Relaxed structures: HgZn2S2Te

In HgZn2S2Te, one Hg atom in 5 was replaced by Al, Ag or In. All runs used one cell of 30 atoms, in which the atoms and the lattice relaxed.

HgZn2S2Te (Imm2), relaxed in r2SCAN:
{"group": "Imm2", "cell": {"a": 4.051, "b": 12.437, "c": 5.755}, "sites": [["Hg", "2a", 0, 0, 0.0449], ["S", "4d", 0, 0.1813, 0.2643], ["Te", "2b", 0, 0.5, 0.2117], ["Zn", "4d", 0, 0.3163, 0.9824]]}

Al substituting for Hg in HgZn2S2Te (Imm2), 1 in 5, relaxed in r2SCAN:
30
Lattice="6.063 -6.2462 2.855 -6.063 -6.2462 -2.855 8.0885 0 -5.7195" pbc="T T T"
Te 0.067 -6.246 -7.023
Te 3.958 -6.246 -7.011
Zn 8.065 -8.592 -5.61
Zn 3.986 -8.545 -5.61
Zn 3.986 -3.948 -5.61
Zn 8.065 -3.901 -5.61
S 10.098 -8.57 -4.407
S 6.031 -8.512 -4.416
S 6.031 -3.98 -4.416
S 10.098 -3.922 -4.407
S 1.987 -8.571 -4.336
S 1.987 -3.921 -4.336
Hg 10.109 -6.246 -3.26
Hg 1.951 -6.246 -3.16
Hg -1.98 -6.246 -3.146
Hg 6.118 -6.246 -3.114
Zn 6.081 -10.162 -2.788
Zn 6.081 -2.33 -2.788
Zn 2.083 -10.258 -2.718
Zn 2.083 -2.234 -2.718
S 4.108 -10.179 -1.488
S 4.108 -2.313 -1.488
S 0.008 -10.482 -1.373
S 0.008 -2.01 -1.373
Te 4.027 -6.246 -1.258
Te -0.019 -6.246 -1.157
Te 8.176 -6.246 -1.208
Zn 4.04 -8.468 0.099
Zn 4.04 -4.024 0.099
Al 6.057 -6.246 2.687

Al substituting for Hg in HgZn2S2Te (Imm2), 1 in 5, relaxed in PBEsol:
30
Lattice="6.0183 -6.1861 2.8378 -6.0183 -6.1861 -2.8378 8.0305 0 -5.6886" pbc="T T T"
Te 0.067 -6.186 -6.98
Te 3.936 -6.186 -6.973
Zn 3.959 -8.464 -5.579
Zn 8.01 -8.501 -5.58
Zn 3.959 -3.908 -5.579
Zn 8.01 -3.871 -5.58
S 10.028 -8.466 -4.375
S 5.989 -8.418 -4.387
S 5.989 -3.954 -4.387
S 10.028 -3.906 -4.375
S 1.976 -8.47 -4.312
S 1.976 -3.903 -4.312
Hg 10.038 -6.186 -3.219
Hg -1.973 -6.186 -3.126
Hg 1.946 -6.186 -3.132
Hg 6.065 -6.186 -3.104
Zn 6.036 -10.066 -2.773
Zn 6.036 -2.306 -2.773
Zn 2.06 -10.151 -2.705
Zn 2.06 -2.221 -2.705
S 4.074 -10.099 -1.479
S 4.074 -2.273 -1.479
S 0.011 -10.354 -1.381
S 0.011 -2.018 -1.381
Te -0.02 -6.186 -1.159
Te 4.003 -6.186 -1.249
Te 8.104 -6.186 -1.21
Zn 4.015 -8.397 0.102
Zn 4.015 -3.975 0.102
Al 6.013 -6.186 2.65

Al substituting for Hg in HgZn2S2Te (Imm2), 1 in 5, relaxed in HSE06:
30
Lattice="6.1049 -6.2493 2.8715 -6.1049 -6.2493 -2.8715 8.1447 0 -5.7532" pbc="T T T"
Te 0.084 -6.249 -7.087
Te 3.974 -6.249 -7.078
Zn 4.014 -8.552 -5.648
Zn 8.122 -8.591 -5.64
Zn 4.014 -3.947 -5.648
Zn 8.122 -3.908 -5.64
S 2.007 -8.545 -4.357
S 6.073 -8.503 -4.438
S 10.166 -8.541 -4.424
S 2.007 -3.954 -4.357
S 6.073 -3.996 -4.438
S 10.166 -3.957 -4.424
Hg 10.183 -6.249 -3.228
Hg -2.01 -6.249 -3.14
Hg 1.981 -6.249 -3.134
Hg 6.148 -6.249 -3.137
Zn 6.127 -10.17 -2.802
Zn 6.127 -2.329 -2.802
Zn 2.102 -10.261 -2.744
Zn 2.102 -2.238 -2.744
S 4.135 -10.211 -1.494
S 4.135 -2.288 -1.494
S 0.01 -10.492 -1.384
S 0.01 -2.007 -1.384
Te 4.07 -6.249 -1.275
Te -0.026 -6.249 -1.189
Te 8.211 -6.249 -1.242
Zn 4.061 -8.479 0.098
Zn 4.061 -4.02 0.098
Al 6.1 -6.249 2.686

Ag substituting for Hg in HgZn2S2Te (Imm2), 1 in 5, relaxed in r2SCAN:
30
Lattice="5.8933 -6.2228 2.9264 -5.8933 -6.2228 -2.9264 7.8574 0 -5.8522" pbc="T T T"
Te 0.181 -6.223 -7.108
Te 3.752 -6.223 -7.095
Zn 7.859 -8.524 -5.755
Zn 7.859 -3.921 -5.755
Zn 3.933 -8.492 -5.747
Zn 3.933 -3.953 -5.747
S 1.963 -8.47 -4.443
S 5.892 -8.482 -4.436
S 9.832 -8.486 -4.449
S 1.963 -3.976 -4.443
S 5.892 -3.964 -4.436
S 9.832 -3.959 -4.449
Hg -2.117 -6.223 -3.204
Hg 1.916 -6.223 -3.163
Hg 5.932 -6.223 -3.182
Hg 9.975 -6.223 -3.216
Zn 5.889 -10.186 -2.825
Zn 1.938 -10.144 -2.822
Zn 1.938 -2.301 -2.822
Zn 5.889 -2.26 -2.825
S 0.003 -10.165 -1.533
S 3.917 -10.202 -1.535
S 0.003 -2.281 -1.533
S 3.917 -2.244 -1.535
Te -0.102 -6.223 -1.218
Te 3.93 -6.223 -1.213
Te 7.952 -6.223 -1.24
Zn 3.955 -8.54 0.109
Zn 3.955 -3.906 0.109
Ag 5.902 -6.223 2.414

Ag substituting for Hg in HgZn2S2Te (Imm2), 1 in 5, relaxed in PBEsol:
30
Lattice="5.8376 -6.1629 2.9104 -5.8376 -6.1629 -2.9104 7.7831 0 -5.8201" pbc="T T T"
Te 0.194 -6.163 -7.08
Te 3.696 -6.163 -7.067
Zn 3.896 -8.407 -5.715
Zn 7.786 -8.442 -5.723
Zn 3.896 -3.919 -5.715
Zn 7.786 -3.884 -5.723
S 1.943 -8.381 -4.415
S 5.837 -8.392 -4.409
S 9.74 -8.4 -4.421
S 1.943 -3.945 -4.415
S 5.837 -3.934 -4.409
S 9.74 -3.926 -4.421
Hg -2.1 -6.163 -3.189
Hg 5.88 -6.163 -3.165
Hg 9.882 -6.163 -3.207
Hg 1.898 -6.163 -3.148
Zn 5.832 -10.09 -2.811
Zn 1.919 -10.049 -2.807
Zn 1.919 -2.277 -2.807
Zn 5.832 -2.235 -2.811
S 0.003 -10.086 -1.515
S 3.88 -10.11 -1.524
S 0.003 -2.24 -1.515
S 3.88 -2.216 -1.524
Te -0.106 -6.163 -1.214
Te 3.895 -6.163 -1.206
Te 7.885 -6.163 -1.234
Zn 3.918 -8.457 0.108
Zn 3.918 -3.869 0.108
Ag 5.845 -6.163 2.398

Ag substituting for Hg in HgZn2S2Te (Imm2), 1 in 5, relaxed in HSE06:
30
Lattice="5.9213 -6.2367 2.9423 -5.9213 -6.2367 -2.9423 7.8944 0 -5.8833" pbc="T T T"
Te 0.188 -6.237 -7.158
Te 3.766 -6.237 -7.147
Zn 3.952 -8.512 -5.78
Zn 7.897 -8.542 -5.787
Zn 3.952 -3.962 -5.78
Zn 7.897 -3.931 -5.787
S 1.973 -8.468 -4.462
S 5.921 -8.482 -4.453
S 9.88 -8.483 -4.465
S 1.973 -4.005 -4.462
S 5.921 -3.992 -4.453
S 9.88 -3.99 -4.465
Hg -2.119 -6.237 -3.202
Hg 1.93 -6.237 -3.17
Hg 5.954 -6.237 -3.19
Hg 10.013 -6.237 -3.207
Zn 1.947 -10.164 -2.841
Zn 5.917 -10.209 -2.84
Zn 1.947 -2.31 -2.841
Zn 5.917 -2.265 -2.84
S 0.002 -10.19 -1.546
S 3.933 -10.246 -1.539
S 0.002 -2.283 -1.546
S 3.933 -2.227 -1.539
Te 7.981 -6.237 -1.264
Te -0.097 -6.237 -1.243
Te 3.949 -6.237 -1.237
Zn 3.971 -8.562 0.105
Zn 3.971 -3.912 0.105
Ag 5.93 -6.237 2.428

In substituting for Hg in HgZn2S2Te (Imm2), 1 in 5, relaxed in r2SCAN:
30
Lattice="6.0688 -6.3083 2.8598 -6.0688 -6.3083 -2.8598 8.0933 0 -5.7229" pbc="T T T"
Te 3.991 -6.308 -6.969
Te 0.072 -6.308 -6.941
Zn 4.051 -8.616 -5.632
Zn 8.096 -8.56 -5.584
Zn 8.096 -4.057 -5.584
Zn 4.051 -4.001 -5.632
S 2.033 -8.575 -4.382
S 6.062 -8.577 -4.354
S 2.033 -4.041 -4.382
S 6.062 -4.04 -4.354
S 10.121 -8.587 -4.346
S 10.121 -4.03 -4.346
Hg -2.033 -6.308 -3.125
Hg 2.051 -6.308 -3.094
Hg 6.051 -6.308 -3.089
Hg 10.111 -6.308 -3.062
Zn 2.031 -10.26 -2.779
Zn 6.077 -10.296 -2.77
Zn 2.031 -2.357 -2.779
Zn 6.077 -2.321 -2.77
S 4.045 -10.338 -1.525
S 0.001 -10.173 -1.528
S 0.001 -2.443 -1.528
S 4.045 -2.279 -1.525
Te -0.01 -6.308 -1.208
Te 8.076 -6.308 -1.157
Te 4.051 -6.308 -1.135
Zn 4.031 -8.665 0.098
Zn 4.031 -3.952 0.098
In 6.06 -6.308 2.385

In substituting for Hg in HgZn2S2Te (Imm2), 1 in 5, relaxed in PBEsol:
30
Lattice="6.0212 -6.249 2.8423 -6.0212 -6.249 -2.8423 8.0299 0 -5.6879" pbc="T T T"
Te 0.081 -6.249 -6.902
Te 3.952 -6.249 -6.93
Zn 4.019 -8.534 -5.597
Zn 4.019 -3.964 -5.597
Zn 8.033 -8.475 -5.543
Zn 8.033 -4.023 -5.543
S 2.018 -8.483 -4.352
S 2.018 -4.015 -4.352
S 6.014 -8.487 -4.324
S 10.042 -8.495 -4.314
S 6.014 -4.011 -4.324
S 10.042 -4.003 -4.314
Hg -2.028 -6.249 -3.112
Hg 2.036 -6.249 -3.073
Hg 6.004 -6.249 -3.07
Hg 10.042 -6.249 -3.044
Zn 2.015 -10.164 -2.763
Zn 6.031 -10.2 -2.752
Zn 2.015 -2.334 -2.763
Zn 6.031 -2.298 -2.752
S 4.013 -10.251 -1.515
S 0.001 -10.075 -1.519
S 0.001 -2.423 -1.519
S 4.013 -2.247 -1.515
Te -0.017 -6.249 -1.209
Te 8.015 -6.249 -1.153
Te 4.022 -6.249 -1.126
Zn 3.997 -8.585 0.098
Zn 3.997 -3.913 0.098
In 6.013 -6.249 2.354

In substituting for Hg in HgZn2S2Te (Imm2), 1 in 5, relaxed in HSE06:
30
Lattice="6.1056 -6.3133 2.8754 -6.1056 -6.3133 -2.8754 8.1425 0 -5.7544" pbc="T T T"
Te 0.079 -6.313 -6.996
Te 4.011 -6.313 -7.026
Zn 4.077 -8.621 -5.663
Zn 4.077 -4.005 -5.663
Zn 8.145 -8.56 -5.616
Zn 8.145 -4.066 -5.616
S 2.048 -8.56 -4.4
S 6.1 -8.565 -4.37
S 10.182 -8.572 -4.362
S 2.048 -4.067 -4.4
S 6.1 -4.062 -4.37
S 10.182 -4.054 -4.362
Hg -2.056 -6.313 -3.13
Hg 2.062 -6.313 -3.091
Hg 6.092 -6.313 -3.091
Hg 10.186 -6.313 -3.062
Zn 2.042 -10.268 -2.797
Zn 6.114 -10.305 -2.782
Zn 2.042 -2.359 -2.797
Zn 6.114 -2.321 -2.782
S 4.065 -10.367 -1.529
S 0.001 -10.189 -1.535
S 0.001 -2.437 -1.535
S 4.065 -2.26 -1.529
Te -0.017 -6.313 -1.243
Te 4.079 -6.313 -1.164
Te 8.13 -6.313 -1.19
Zn 4.053 -8.673 0.097
Zn 4.053 -3.954 0.097
In 6.097 -6.313 2.399
